Relaxed structures: HfNi4Zn2Ge

In HfNi4Zn2Ge, every Hf atom was replaced by Ti or Zr. Each began in the structure of HfNi4Zn2Ge, and the atoms and the lattice relaxed within its symmetry.

HfNi4Zn2Ge (P4/mmm), relaxed in PBEsol (our DFT code):
{"group": "P4/mmm", "cell": {"a": 4.129, "c": 5.929}, "sites": [["Ge", "1d", 0.5, 0.5, 0.5], ["Hf", "1a", 0, 0, 0], ["Ni", "4i", 0, 0.5, 0.272], ["Zn", "1b", 0, 0, 0.5], ["Zn", "1c", 0.5, 0.5, 0]]}

HfNi4Zn2Ge (P4/mmm), relaxed in vdW-DF3-opt1 (Quantum ESPRESSO):
{"group": "P4/mmm", "cell": {"a": 4.136, "c": 5.919}, "sites": [["Ge", "1d", 0.5, 0.5, 0.5], ["Hf", "1a", 0, 0, 0], ["Ni", "4i", 0, 0.5, 0.271], ["Zn", "1b", 0, 0, 0.5], ["Zn", "1c", 0.5, 0.5, 0]]}

HfNi4Zn2Ge (P4/mmm), relaxed in AM05 (VASP):
{"group": "P4/mmm", "cell": {"a": 4.125, "c": 5.916}, "sites": [["Ge", "1d", 0.5, 0.5, 0.5], ["Hf", "1a", 0, 0, 0], ["Ni", "4i", 0, 0.5, 0.2709], ["Zn", "1b", 0, 0, 0.5], ["Zn", "1c", 0.5, 0.5, 0]]}

HfNi4Zn2Ge (P4/mmm), relaxed in HSE06 (our DFT code):
{"group": "P4/mmm", "cell": {"a": 4.232, "c": 5.758}, "sites": [["Ge", "1d", 0.5, 0.5, 0.5], ["Hf", "1a", 0, 0, 0], ["Ni", "4i", 0, 0.5, 0.2724], ["Zn", "1b", 0, 0, 0.5], ["Zn", "1c", 0.5, 0.5, 0]]}

HfNi4Zn2Ge (P4/mmm), relaxed in optB88-vdW (SIESTA):
{"group": "P4/mmm", "cell": {"a": 4.172, "c": 5.972}, "sites": [["Ge", "1d", 0.5, 0.5, 0.5], ["Hf", "1a", 0, 0, 0], ["Ni", "4i", 0, 0.5, 0.2675], ["Zn", "1b", 0, 0, 0.5], ["Zn", "1c", 0.5, 0.5, 0]]}

TiNi4Zn2Ge (P4/mmm), relaxed in PBEsol (our DFT code):
{"group": "P4/mmm", "cell": {"a": 4.095, "c": 5.71}, "sites": [["Ge", "1d", 0.5, 0.5, 0.5], ["Ni", "4i", 0, 0.5, 0.2591], ["Ti", "1a", 0, 0, 0], ["Zn", "1b", 0, 0, 0.5], ["Zn", "1c", 0.5, 0.5, 0]]}

TiNi4Zn2Ge (P4/mmm), relaxed in AM05 (VASP):
{"group": "P4/mmm", "cell": {"a": 4.09, "c": 5.719}, "sites": [["Ge", "1d", 0.5, 0.5, 0.5], ["Ni", "4i", 0, 0.5, 0.2589], ["Ti", "1a", 0, 0, 0], ["Zn", "1b", 0, 0, 0.5], ["Zn", "1c", 0.5, 0.5, 0]]}

TiNi4Zn2Ge (P4/mmm), relaxed in HSE06 (our DFT code):
{"group": "P4/mmm", "cell": {"a": 4.148, "c": 5.657}, "sites": [["Ge", "1d", 0.5, 0.5, 0.5], ["Ni", "4i", 0, 0.5, 0.2601], ["Ti", "1a", 0, 0, 0], ["Zn", "1b", 0, 0, 0.5], ["Zn", "1c", 0.5, 0.5, 0]]}

ZrNi4Zn2Ge (P4/mmm), relaxed in PBEsol (our DFT code):
{"group": "P4/mmm", "cell": {"a": 4.147, "c": 5.935}, "sites": [["Ge", "1d", 0.5, 0.5, 0.5], ["Ni", "4i", 0, 0.5, 0.2748], ["Zn", "1b", 0, 0, 0.5], ["Zn", "1c", 0.5, 0.5, 0], ["Zr", "1a", 0, 0, 0]]}

ZrNi4Zn2Ge (P4/mmm), relaxed in vdW-DF3-opt1 (Quantum ESPRESSO):
{"group": "P4/mmm", "cell": {"a": 4.159, "c": 5.926}, "sites": [["Ge", "1d", 0.5, 0.5, 0.5], ["Ni", "4i", 0, 0.5, 0.2745], ["Zn", "1b", 0, 0, 0.5], ["Zn", "1c", 0.5, 0.5, 0], ["Zr", "1a", 0, 0, 0]]}

ZrNi4Zn2Ge (P4/mmm), relaxed in AM05 (VASP):
{"group": "P4/mmm", "cell": {"a": 4.151, "c": 5.916}, "sites": [["Ge", "1d", 0.5, 0.5, 0.5], ["Ni", "4i", 0, 0.5, 0.2744], ["Zn", "1b", 0, 0, 0.5], ["Zn", "1c", 0.5, 0.5, 0], ["Zr", "1a", 0, 0, 0]]}

ZrNi4Zn2Ge (P4/mmm), relaxed in HSE06 (our DFT code):
{"group": "P4/mmm", "cell": {"a": 4.247, "c": 5.76}, "sites": [["Ge", "1d", 0.5, 0.5, 0.5], ["Ni", "4i", 0, 0.5, 0.2744], ["Zn", "1b", 0, 0, 0.5], ["Zn", "1c", 0.5, 0.5, 0], ["Zr", "1a", 0, 0, 0]]}

ZrNi4Zn2Ge (P4/mmm), relaxed in optB88-vdW (SIESTA):
{"group": "P4/mmm", "cell": {"a": 4.178, "c": 6.017}, "sites": [["Ge", "1d", 0.5, 0.5, 0.5], ["Ni", "4i", 0, 0.5, 0.2713], ["Zn", "1b", 0, 0, 0.5], ["Zn", "1c", 0.5, 0.5, 0], ["Zr", "1a", 0, 0, 0]]}
